Relaxed structures: Y2CuAgSe4

Biaxial strain was applied to Y2CuAgSe4 in the (001) plane. Positive strain is tensile. Indices refer to the conventional cell of the ordered crystal (Pm). On the hexagonal axes of the simpler crystal in which Ag and Cu aren't told apart, (001) is of the type {10-10}. The atoms and the rest of the lattice relaxed, so that the only stress is the imposed one.

Y2CuAgSe4 (Pm), relaxed in r2SCAN (VASP):
{"group": "Pm", "cell": {"a": 6.602, "b": 4.149, "c": 7.205, "beta": 90.46}, "sites": [["Ag", "1a", 0.6002, 0, 0.3327], ["Cu", "1b", 0.6111, 0.5, 0.8283], ["Se", "1a", 0.2108, 0, 0.3436], ["Se", "1a", 0.7372, 0, 0.6819], ["Se", "1b", 0.2407, 0.5, 0.8282], ["Se", "1b", 0.7537, 0.5, 0.1488], ["Y", "1a", 0.0167, 0, 0.998], ["Y", "1b", 0.9888, 0.5, 0.5052]]}

Y2CuAgSe4 (Pm), -2.4% biaxial strain in the (001) plane, relaxed in r2SCAN (VASP):
{"group": "Pm", "cell": {"a": 6.441, "b": 4.05, "c": 7.365, "beta": 90.72}, "sites": [["Ag", "1a", 0.6068, 0, 0.3413], ["Cu", "1b", 0.6152, 0.5, 0.8344], ["Se", "1a", 0.211, 0, 0.337], ["Se", "1a", 0.7346, 0, 0.681], ["Se", "1b", 0.2405, 0.5, 0.8239], ["Se", "1b", 0.7474, 0.5, 0.1467], ["Y", "1a", 0.0138, 0, 0.997], ["Y", "1b", 0.99, 0.5, 0.5055]]}

Y2CuAgSe4 (Pm), -2.4% biaxial strain in the (001) plane, relaxed in PBEsol (GPAW):
{"group": "Pm", "cell": {"a": 6.319, "b": 4.009, "c": 7.301, "beta": 90.74}, "sites": [["Ag", "1a", 0.6127, 0, 0.342], ["Cu", "1b", 0.6206, 0.5, 0.8352], ["Se", "1a", 0.2131, 0, 0.3362], ["Se", "1a", 0.7306, 0, 0.6807], ["Se", "1b", 0.2407, 0.5, 0.823], ["Se", "1b", 0.7432, 0.5, 0.1481], ["Y", "1a", 0.0111, 0, 0.9968], ["Y", "1b", 0.9872, 0.5, 0.5046]]}

Y2CuAgSe4 (Pm), -1.2% biaxial strain in the (001) plane, relaxed in r2SCAN (VASP):
{"group": "Pm", "cell": {"a": 6.52, "b": 4.1, "c": 7.283, "beta": 90.64}, "sites": [["Ag", "1a", 0.6033, 0, 0.3366], ["Cu", "1b", 0.6138, 0.5, 0.8315], ["Se", "1a", 0.2108, 0, 0.3406], ["Se", "1a", 0.7357, 0, 0.6814], ["Se", "1b", 0.2407, 0.5, 0.8261], ["Se", "1b", 0.7507, 0.5, 0.1479], ["Y", "1a", 0.0152, 0, 0.9974], ["Y", "1b", 0.989, 0.5, 0.5052]]}

Y2CuAgSe4 (Pm), -1.2% biaxial strain in the (001) plane, relaxed in PBEsol (GPAW):
{"group": "Pm", "cell": {"a": 6.397, "b": 4.058, "c": 7.216, "beta": 90.62}, "sites": [["Ag", "1a", 0.61, 0, 0.3378], ["Cu", "1b", 0.6185, 0.5, 0.8322], ["Se", "1a", 0.2134, 0, 0.34], ["Se", "1a", 0.7316, 0, 0.6811], ["Se", "1b", 0.2408, 0.5, 0.8252], ["Se", "1b", 0.7462, 0.5, 0.1488], ["Y", "1a", 0.0126, 0, 0.9975], ["Y", "1b", 0.9862, 0.5, 0.5043]]}

Y2CuAgSe4 (Pm), +1.2% biaxial strain in the (001) plane, relaxed in r2SCAN (VASP):
{"group": "Pm", "cell": {"a": 6.678, "b": 4.2, "c": 7.135, "beta": 90.07}, "sites": [["Ag", "1a", 0.597, 0, 0.33], ["Cu", "1b", 0.61, 0.5, 0.8275], ["Se", "1a", 0.2102, 0, 0.3449], ["Se", "1a", 0.7385, 0, 0.6826], ["Se", "1b", 0.2407, 0.5, 0.8289], ["Se", "1b", 0.7562, 0.5, 0.1502], ["Y", "1a", 0.0176, 0, 0.9976], ["Y", "1b", 0.989, 0.5, 0.5049]]}

Y2CuAgSe4 (Pm), +1.2% biaxial strain in the (001) plane, relaxed in PBEsol (GPAW):
{"group": "Pm", "cell": {"a": 6.553, "b": 4.157, "c": 7.059, "beta": 90.06}, "sites": [["Ag", "1a", 0.6049, 0, 0.6684], ["Cu", "1b", 0.6143, 0.5, 0.1722], ["Se", "1a", 0.2134, 0, 0.6554], ["Se", "1a", 0.7338, 0, 0.3175], ["Se", "1b", 0.2409, 0.5, 0.1721], ["Se", "1b", 0.7508, 0.5, 0.8496], ["Y", "1a", 0.0151, 0, 0.0021], ["Y", "1b", 0.986, 0.5, 0.4961]]}

Y2CuAgSe4 (Pm), +2.4% biaxial strain in the (001) plane, relaxed in r2SCAN (VASP):
{"group": "Pm", "cell": {"a": 6.758, "b": 4.249, "c": 7.067, "beta": 90.38}, "sites": [["Ag", "1a", 0.5942, 0, 0.672], ["Cu", "1b", 0.6083, 0.5, 0.173], ["Se", "1a", 0.2097, 0, 0.6543], ["Se", "1a", 0.7399, 0, 0.3165], ["Se", "1b", 0.2405, 0.5, 0.1707], ["Se", "1b", 0.7585, 0.5, 0.8484], ["Y", "1a", 0.0186, 0, 0.0029], ["Y", "1b", 0.9895, 0.5, 0.4955]]}

Y2CuAgSe4 (Pm), +2.4% biaxial strain in the (001) plane, relaxed in PBEsol (GPAW):
{"group": "Pm", "cell": {"a": 6.63, "b": 4.206, "c": 6.985, "beta": 90.51}, "sites": [["Ag", "1a", 0.6025, 0, 0.6709], ["Cu", "1b", 0.6123, 0.5, 0.174], ["Se", "1a", 0.2133, 0, 0.6539], ["Se", "1a", 0.735, 0, 0.3165], ["Se", "1b", 0.2408, 0.5, 0.1712], ["Se", "1b", 0.7528, 0.5, 0.8487], ["Y", "1a", 0.0162, 0, 0.0021], ["Y", "1b", 0.9864, 0.5, 0.4961]]}

Y2CuAgSe4 (Pm), +2.4% biaxial strain in the (001) plane, other dimensions held, relaxed in r2SCAN (VASP):
{"group": "Pm", "cell": {"a": 6.758, "b": 4.249, "c": 7.208, "beta": 90.39}, "sites": [["Ag", "1a", 0.5952, 0, 0.3285], ["Cu", "1b", 0.6091, 0.5, 0.8273], ["Se", "1a", 0.2084, 0, 0.3454], ["Se", "1a", 0.7411, 0, 0.6818], ["Se", "1b", 0.2386, 0.5, 0.8306], ["Se", "1b", 0.7584, 0.5, 0.1501], ["Y", "1a", 0.0174, 0, 0.9977], ["Y", "1b", 0.991, 0.5, 0.5051]]}

Y2CuAgSe4 (Pm), +2.4% biaxial strain in the (001) plane, other dimensions held, relaxed in PBEsol (GPAW):
{"group": "Pm", "cell": {"a": 6.63, "b": 4.206, "c": 7.135, "beta": 90.35}, "sites": [["Ag", "1a", 0.6036, 0, 0.33], ["Cu", "1b", 0.614, 0.5, 0.8271], ["Se", "1a", 0.2116, 0, 0.3455], ["Se", "1a", 0.7357, 0, 0.6816], ["Se", "1b", 0.239, 0.5, 0.83], ["Se", "1b", 0.7526, 0.5, 0.1501], ["Y", "1a", 0.015, 0, 0.9981], ["Y", "1b", 0.9878, 0.5, 0.5042]]}
